HfZrSe6 (Pm)

The starting structure is that of HfZrS6 (Pm), with S replaced by Se.

How was it computed?
The geometry is from PBE+D3(BJ) (GPAW, 550 eV cutoff) under symmetry constraints.

Computing times, on virtual CPUs of a shared server
Method | k-points | One run
PBE+D3(BJ) (GPAW) | 7×10×4 | 2 min on 8 CPUs
One run is the wall time to compute the 8-atom cell from scratch, at fixed geometry with those k-points, plus any analysis of its bands, orbitals and charges, which differs between methods.

The density of states is a broadened average over interpolated bands, and can be 20% or more from the value at the Fermi level itself.

Where are the atoms?
data_HfZrSe6
_symmetry_space_group_name_H-M 'Pm'
_symmetry_Int_Tables_number 6
_cell_length_a 5.337
_cell_length_b 3.711
_cell_length_c 9.33
_cell_angle_alpha 90
_cell_angle_beta 97.44
_cell_angle_gamma 90
loop_
_atom_site_label
_atom_site_fract_x
_atom_site_fract_y
_atom_site_fract_z
Se1 0.5546 0.5 0.8293
Se2 0.4449 0 0.1715
Se3 0.1092 0.5 0.8395
Se4 0.8927 0 0.1621
Se5 0.2362 0.5 0.4435
Se6 0.7626 0 0.5543
Zr1 0.2858 0 0.6603
Hf1 0.7139 0.5 0.3397

What does the calculation predict?
Method | Formation energy (eV/atom) | Volume per atom (Å³) | Density of states at E_F (states/eV per atom)
PBE+D3(BJ) | −1.064 | 22.90 | 0.12

It has no band gap in PBE+D3(BJ), and the states at the Fermi level are mainly Se p.